Relaxed structures: In3Ga2Al2As7

In In3Ga2Al2As7, every As atom was replaced by P or Sb. Each began in the structure of In3Ga2Al2As7, and the atoms and the lattice relaxed within its symmetry.

In3Ga2Al2As7 (I-4m2), relaxed in LDA (CP2K):
{"group": "I-4m2", "cell": {"a": 4.104, "c": 40.663}, "sites": [["Al", "4f", 0, 0.5, 0.178], ["As", "2a", 0, 0, 0], ["As", "4e", 0, 0, 0.1447], ["As", "4e", 0, 0, 0.2891], ["As", "4e", 0, 0, 0.4223], ["Ga", "4f", 0, 0.5, 0.6109], ["In", "2d", 0, 0.5, 0.75], ["In", "4f", 0, 0.5, 0.0387]]}

In3Ga2Al2P7 (I-4m2), relaxed in PBEsol (our DFT code):
{"group": "I-4m2", "cell": {"a": 3.98, "c": 39.518}, "sites": [["Al", "4f", 0, 0.5, 0.1779], ["Ga", "4f", 0, 0.5, 0.611], ["In", "2d", 0, 0.5, 0.75], ["In", "4f", 0, 0.5, 0.0388], ["P", "2a", 0, 0, 0], ["P", "4e", 0, 0, 0.1445], ["P", "4e", 0, 0, 0.2892], ["P", "4e", 0, 0, 0.422]]}

In3Ga2Al2Sb7 (I-4m2), relaxed in PBEsol (our DFT code):
{"group": "I-4m2", "cell": {"a": 4.456, "c": 44.046}, "sites": [["Al", "4f", 0, 0.5, 0.1779], ["Ga", "4f", 0, 0.5, 0.6101], ["In", "2d", 0, 0.5, 0.75], ["In", "4f", 0, 0.5, 0.0382], ["Sb", "2a", 0, 0, 0], ["Sb", "4e", 0, 0, 0.1439], ["Sb", "4e", 0, 0, 0.2884], ["Sb", "4e", 0, 0, 0.4234]]}

In3Ga2Al2Sb7 (I-4m2), relaxed in LDA (CP2K):
{"group": "I-4m2", "cell": {"a": 4.416, "c": 43.679}, "sites": [["Al", "4f", 0, 0.5, 0.1779], ["Ga", "4f", 0, 0.5, 0.6101], ["In", "2d", 0, 0.5, 0.75], ["In", "4f", 0, 0.5, 0.0382], ["Sb", "2a", 0, 0, 0], ["Sb", "4e", 0, 0, 0.1439], ["Sb", "4e", 0, 0, 0.2885], ["Sb", "4e", 0, 0, 0.4234]]}

In3Ga2Al2P7 (I-4m2), held on the lattice of In3Ga2Al2As7, relaxed in r2SCAN (our DFT code):
{"group": "I-4m2", "cell": {"a": 4.137, "c": 41.106}, "sites": [["Al", "4f", 0, 0.5, 0.178], ["Ga", "4f", 0, 0.5, 0.611], ["In", "2d", 0, 0.5, 0.75], ["In", "4f", 0, 0.5, 0.0387], ["P", "2a", 0, 0, 0], ["P", "4e", 0, 0, 0.1447], ["P", "4e", 0, 0, 0.2891], ["P", "4e", 0, 0, 0.4222]]}

In3Ga2Al2P7 (I-4m2), held on the lattice of In3Ga2Al2As7, relaxed in PBEsol (our DFT code):
{"group": "I-4m2", "cell": {"a": 4.132, "c": 40.941}, "sites": [["Al", "4f", 0, 0.5, 0.678], ["Ga", "4f", 0, 0.5, 0.1109], ["In", "2c", 0, 0.5, 0.25], ["In", "4f", 0, 0.5, 0.5387], ["P", "2b", 0, 0, 0.5], ["P", "4e", 0, 0, 0.0776], ["P", "4e", 0, 0, 0.211], ["P", "4e", 0, 0, 0.3554]]}
